Relaxed structures: SiGe

In SiGe, one Ge atom in 16 was replaced by P, As or Sb. All runs used one cell of 32 atoms, in which the atoms and the lattice relaxed.

P substituting for Ge in SiGe (Pnnm), 1 in 16, relaxed in r2SCAN (VASP):
32
Lattice="-5.5185 7.8102 0 -5.5341 -7.8212 0 5.5263 0.0055 7.811" pbc="T T T"
Si -6.216 -4.881 0
Si -4.871 -2.964 0
Ge -6.246 -0.998 0
P -0.726 -0.998 0
Ge -10.342 0.97 0
Ge -4.813 1.005 0
Si -6.208 2.959 0
Si -4.896 4.904 0
Ge -3.477 -2.923 1.934
Si -2.076 -0.972 1.906
Si -3.411 0.961 1.927
Si -7.623 -0.973 1.967
Si -8.956 0.934 1.965
Ge -7.575 2.897 1.952
Ge -2.05 2.921 1.952
Ge -3.494 4.919 1.955
Si -4.859 -2.949 3.897
Si 0.668 -2.944 3.914
Ge -6.233 -1 3.927
Ge -0.707 -0.995 3.884
Ge -4.793 0.98 3.892
Ge 0.733 0.985 3.919
Si -6.182 2.939 3.906
Si -0.656 2.945 3.905
Si -2.096 -0.968 5.844
Si -3.43 0.94 5.846
Ge -2.058 -4.894 5.859
Ge -3.502 -2.897 5.856
Ge 2.049 -2.917 5.877
Si 3.451 -0.966 5.905
Si 2.116 0.966 5.884
Ge -2.049 2.903 5.859

P substituting for Ge in SiGe (Pnnm), 1 in 16, relaxed in PBEsol (GPAW):
32
Lattice="-5.5288 7.8254 0 -5.5433 -7.8357 0 5.5361 0.0051 7.8279" pbc="T T T"
Si -6.225 -4.891 0
Si -4.882 -2.971 0
Ge -6.258 -0.997 0
P -0.726 -0.997 0
Ge -10.362 0.968 0
Ge -4.822 1.009 0
Si -6.219 2.968 0
Si -4.909 4.917 0
Ge -3.482 -2.929 1.937
Si -2.078 -0.972 1.906
Si -3.413 0.962 1.929
Si -7.637 -0.974 1.972
Si -8.972 0.934 1.969
Ge -7.589 2.903 1.957
Ge -2.054 2.93 1.956
Ge -3.503 4.928 1.959
Si -4.868 -2.955 3.904
Si 0.668 -2.95 3.924
Ge -6.245 -1.001 3.937
Ge -0.709 -0.996 3.891
Ge -4.801 0.98 3.897
Ge 0.735 0.985 3.93
Si -6.191 2.945 3.914
Si -0.655 2.951 3.914
Ge -2.062 -4.9 5.871
Ge -3.51 -2.902 5.869
Ge 2.054 -2.924 5.891
Si -2.101 -0.969 5.856
Si 3.458 -0.967 5.922
Si -3.436 0.939 5.859
Si 2.123 0.967 5.899
Ge -2.053 2.908 5.871

As substituting for Ge in SiGe (Pnnm), 1 in 16, relaxed in r2SCAN (VASP):
32
Lattice="-5.5364 7.8332 0 -5.549 -7.8421 0 5.5427 0.0045 7.8337" pbc="T T T"
Si -6.231 -4.878 0
Si -4.886 -2.961 0
Ge -6.266 -0.999 0
As -0.722 -0.993 0
Ge -10.326 1.038 0
Ge -4.826 0.997 0
Si -6.224 2.949 0
Si -4.862 4.853 0
Ge -3.5 -2.939 1.949
Si -3.435 0.972 1.944
Si -7.647 -0.974 1.962
Si -2.128 -0.973 1.978
Si -8.971 0.948 1.977
Ge -7.591 2.912 1.962
Ge -2.049 2.924 1.961
Ge -3.492 4.922 1.969
Si -4.88 -2.961 3.913
Si 0.663 -2.956 3.921
Ge -6.253 -1.002 3.918
Ge -0.71 -0.998 3.915
Ge -4.816 0.989 3.91
Ge 0.727 0.994 3.924
Si -6.202 2.949 3.917
Si -0.659 2.953 3.917
Ge -2.056 -4.914 5.872
Ge -3.498 -2.916 5.865
Ge 2.043 -2.934 5.885
Si -2.104 -0.97 5.872
Si 3.415 -0.968 5.855
Si -3.428 0.953 5.857
Si 2.108 0.976 5.889
Ge -2.048 2.917 5.872

As substituting for Ge in SiGe (Pnnm), 1 in 16, relaxed in PBEsol (GPAW):
32
Lattice="-5.5466 7.8522 0 -5.5543 -7.8577 0 5.5504 0.0027 7.8484" pbc="T T T"
Si -6.238 -4.886 0
Si -4.895 -2.967 0
Ge -6.274 -0.998 0
As -0.721 -0.993 0
Ge -10.343 1.042 0
Ge -4.834 1.001 0
Si -6.233 2.958 0
Si -4.875 4.866 0
Si -3.436 0.975 1.947
Ge -3.503 -2.946 1.951
Si -7.659 -0.973 1.966
Si -2.13 -0.972 1.979
Si -8.983 0.95 1.981
Ge -7.603 2.921 1.966
Ge -2.054 2.934 1.966
Ge -3.499 4.933 1.973
Si -4.887 -2.966 3.92
Si 0.663 -2.963 3.929
Ge -6.261 -1.001 3.926
Ge -0.711 -0.998 3.922
Ge -4.823 0.991 3.915
Ge 0.728 0.994 3.933
Si -6.209 2.958 3.924
Si -0.658 2.96 3.924
Ge -2.057 -4.921 5.883
Ge -3.503 -2.922 5.876
Ge 2.048 -2.944 5.897
Si -2.108 -0.971 5.882
Si 3.42 -0.969 5.869
Si -3.432 0.953 5.867
Si 2.114 0.977 5.902
Ge -2.052 2.924 5.882

Sb substituting for Ge in SiGe (Pnnm), 1 in 16, relaxed in r2SCAN (VASP):
32
Lattice="-5.564 7.8806 0 -5.5672 -7.8829 0 5.5656 0.0011 7.8739" pbc="T T T"
Si -6.25 -4.874 0
Si -4.907 -2.956 0
Ge -6.293 -1.001 0
Sb -0.717 -0.99 0
Ge -4.844 0.984 0
Ge -10.299 1.15 0
Si -6.243 2.935 0
Si -4.803 4.775 0
Ge -3.534 -2.969 1.975
Si -7.681 -0.973 1.953
Si -8.988 0.975 1.998
Si -3.473 0.993 1.977
Ge -7.611 2.941 1.979
Ge -2.047 2.931 1.979
Ge -3.484 4.933 1.995
Si -2.212 -0.973 2.101
Si -4.911 -2.982 3.942
Si 0.655 -2.981 3.932
Ge -6.279 -1.003 3.902
Ge -4.851 1.01 3.942
Ge 0.714 1.012 3.932
Si -6.232 2.97 3.938
Si -0.666 2.972 3.936
Ge -0.714 -1.002 3.972
Si 3.353 -0.972 5.773
Ge -2.049 -4.951 5.895
Ge 2.031 -2.967 5.899
Ge -3.486 -2.949 5.879
Si -2.115 -0.972 5.921
Si -3.423 0.976 5.876
Si 2.093 0.994 5.897
Ge -2.045 2.943 5.895

Sb substituting for Ge in SiGe (Pnnm), 1 in 16, relaxed in PBEsol (GPAW):
32
Lattice="-5.5712 7.8875 0 -5.5766 -7.8913 0 5.5739 0.0019 7.8871" pbc="T T T"
Si -6.261 -4.88 0
Si -4.917 -2.961 0
Ge -6.303 -1.001 0
Sb -0.72 -0.99 0
Ge -4.851 0.985 0
Ge -10.315 1.146 0
Si -6.254 2.939 0
Si -4.816 4.784 0
Ge -3.54 -2.975 1.977
Si -7.693 -0.975 1.958
Si -9.001 0.972 2.003
Si -3.475 0.993 1.977
Ge -7.622 2.943 1.982
Ge -2.05 2.936 1.982
Ge -3.49 4.937 1.999
Si -2.213 -0.975 2.099
Si -4.919 -2.986 3.948
Si 0.655 -2.984 3.94
Ge -6.288 -1.004 3.91
Ge -4.857 1.009 3.947
Ge 0.716 1.011 3.94
Si -6.239 2.974 3.944
Si -0.665 2.976 3.943
Ge -0.714 -1.002 3.977
Si 3.361 -0.973 5.788
Ge -2.053 -4.954 5.905
Ge -3.493 -2.952 5.888
Ge 2.034 -2.973 5.911
Si -2.119 -0.973 5.929
Si -3.427 0.974 5.884
Si 2.099 0.995 5.91
Ge -2.048 2.945 5.905
